Crystal record: AgRhPtBi (F-43m)

AgRhPtBi was derived from LiRhPdBi (F-43m; itself made from LiPd2Sn by substitution) by replacing Pd by Cu, then replacing Cu by Pt, then replacing Li by Ag.

How was it computed?
Quantum ESPRESSO relaxed the cell in PBEsol, with PseudoDojo 0.4.1 norm-conserving PBEsol pseudopotentials, cutoffs of 100 Ry for the orbitals and 400 Ry for the density, and Gaussian smearing of 0.1 eV. A copy was also relaxed with the machine-learned potential MACE-MPA-0.

Computing times, on virtual CPUs of a shared server
Method | k-points | One run
PBEsol (Quantum ESPRESSO) | 10×10×10 | 2.3 min on 4 CPUs
MACE-MPA-0 | n/a | under 1 s on 1 CPU
One run is the wall time to compute the 4-atom cell from scratch, at fixed geometry with those k-points, plus any analysis of its bands, orbitals and charges, which differs between methods.

A machine-learned potential finds that this structure, once disturbed, distorts and gains at least 28 meV per atom. The density of states is a broadened average over interpolated bands, and can be 20% or more from the value at the Fermi level itself. The Fermi velocity is from interpolated bands, which at times puts it 10 to 20% too low.

Where are the atoms?
data_AgRhPtBi
_symmetry_space_group_name_H-M 'F-43m'
_symmetry_Int_Tables_number 216
_cell_length_a 6.528
_cell_length_b 6.528
_cell_length_c 6.528
_cell_angle_alpha 90
_cell_angle_beta 90
_cell_angle_gamma 90
loop_
_atom_site_label
_atom_site_fract_x
_atom_site_fract_y
_atom_site_fract_z
Ag1 0 0 0.5
Rh1 0.25 0.25 0.75
Pt1 0.25 0.25 0.25
Bi1 0 0 0

What does the calculation predict?
Property | Method and value
Formation energy (eV/atom) | PBEsol gives 0.074, MACE-MPA-0 gives 0.030
Volume per atom (Å³) | PBEsol gives 17.39, MACE-MPA-0 gives 18.40
Density of states at E_F (states/eV per atom) | PBEsol gives 0.80
Mean Fermi velocity (10⁵ m/s) | PBEsol gives 3.6

It has no band gap in PBEsol.

What is known of its stability?
At 0 K, MACE-MPA-0 finds almost no stiffness against one strain. In PBEsol it is unstable against its elements.